Relaxed structures: Rb2Sn2O3

One point defect at a time was put into Rb2Sn2O3: O vacancy; Rb vacancy (site 2 of 2); Sn vacancy. The perfect cell has 28 atoms. Its lattice was held, and the atoms relaxed.

Rb2Sn2O3 (R-3m), relaxed in r2SCAN (VASP):
{"group": "R-3m", "cell": {"a": 6.118, "c": 15.106}, "sites": [["O", "9d", 0, 0.5, 0.5], ["Rb", "3a", 0, 0, 0], ["Rb", "3b", 0, 0, 0.5], ["Sn", "6c", 0, 0, 0.2361]]}

A neutral O vacancy in Rb2Sn2O3 (R-3m), 28-atom cell, relaxed in r2SCAN (VASP):
{"group": "C2/m", "cell": {"a": 12.302, "b": 12.236, "c": 8.676, "beta": 90.43}, "sites": [["O", "2b", 0, 0.5, 0], ["O", "4f", 0.25, 0.25, 0.5], ["O", "8j", 0.1248, 0.3751, 0.2499], ["O", "8j", 0.1248, 0.1254, 0.2404], ["Rb", "4g", 0, 0.2562, 0], ["Rb", "4h", 0, 0.2418, 0.5], ["Rb", "4i", 0.2424, 0.5, 0.9992], ["Rb", "4i", 0.2428, 0, 0.4982], ["Sn", "4i", 0.013, 0, 0.2102], ["Sn", "4i", 0.0137, 0.5, 0.2387], ["Sn", "8j", 0.2361, 0.2504, 0.2631]]}

A neutral O vacancy in Rb2Sn2O3 (R-3m), 28-atom cell, relaxed in PBEsol (VASP):
{"group": "C2/m", "cell": {"a": 12.168, "b": 12.229, "c": 8.626, "beta": 90.4}, "sites": [["O", "2b", 0, 0.5, 0], ["O", "4f", 0.25, 0.25, 0.5], ["O", "8j", 0.1245, 0.3749, 0.75], ["O", "8j", 0.1245, 0.1254, 0.7613], ["Rb", "4g", 0, 0.2565, 0], ["Rb", "4h", 0, 0.2409, 0.5], ["Rb", "4i", 0.2423, 0, 0.5023], ["Rb", "4i", 0.2424, 0.5, 0.9998], ["Sn", "4i", 0.0113, 0, 0.7911], ["Sn", "4i", 0.012, 0.5, 0.7596], ["Sn", "8j", 0.2374, 0.2503, 0.7386]]}

A neutral Rb vacancy (site 2 of 2) in Rb2Sn2O3 (R-3m), 28-atom cell, relaxed in r2SCAN (VASP):
{"group": "R-3m", "cell": {"a": 12.236, "c": 15.106}, "sites": [["O", "18g", 0, 0.2494, 0.5], ["O", "18h", 0.086, 0.172, 0.1763], ["Rb", "3b", 0, 0, 0.5], ["Rb", "9d", 0, 0.5, 0.5], ["Rb", "9e", 0, 0.5, 0], ["Sn", "6c", 0, 0, 0.2353], ["Sn", "18h", 0.0035, 0.5018, 0.7663]]}

A neutral Rb vacancy (site 2 of 2) in Rb2Sn2O3 (R-3m), 28-atom cell, relaxed in PBEsol (VASP):
{"group": "R-3m", "cell": {"a": 12.229, "c": 14.866}, "sites": [["O", "18g", 0, 0.2492, 0.5], ["O", "18h", 0.0862, 0.1724, 0.1768], ["Rb", "3b", 0, 0, 0.5], ["Rb", "9d", 0, 0.5, 0.5], ["Rb", "9e", 0, 0.5, 0], ["Sn", "6c", 0, 0, 0.2365], ["Sn", "18h", 0.0036, 0.5018, 0.7649]]}

A neutral Sn vacancy in Rb2Sn2O3 (R-3m), 28-atom cell, spin-polarized, relaxed in r2SCAN (VASP):
{"group": "R3m", "cell": {"a": 12.236, "c": 15.106}, "sites": [["O", "9b", 0.0915, 0.183, 0.1527], ["O", "9b", 0.1693, 0.0847, 0.8252], ["O", "18c", 0.0029, 0.2455, 0.5052], ["Rb", "3a", 0, 0, 0.0256], ["Rb", "3a", 0, 0, 0.5101], ["Rb", "9b", 0.0109, 0.5054, 0.9953], ["Rb", "9b", 0.1822, 0.3645, 0.8373], ["Sn", "3a", 0, 0, 0.7633], ["Sn", "9b", 0.1705, 0.341, 0.5682], ["Sn", "9b", 0.174, 0.3481, 0.0987]]}

A neutral Sn vacancy in Rb2Sn2O3 (R-3m), 28-atom cell, spin-polarized, relaxed in PBEsol (VASP) (doubtful):
{"group": "R3m", "cell": {"a": 12.229, "c": 14.866}, "sites": [["O", "9b", 0.0912, 0.1823, 0.1527], ["O", "9b", 0.1702, 0.0851, 0.8233], ["O", "18c", 0.002, 0.2452, 0.5067], ["Rb", "3a", 0, 0, 0.0266], ["Rb", "3a", 0, 0, 0.5089], ["Rb", "9b", 0.0135, 0.5068, 0.9948], ["Rb", "9b", 0.1839, 0.3677, 0.838], ["Sn", "3a", 0, 0, 0.7623], ["Sn", "9b", 0.1705, 0.341, 0.569], ["Sn", "9b", 0.1736, 0.3472, 0.0969]]}
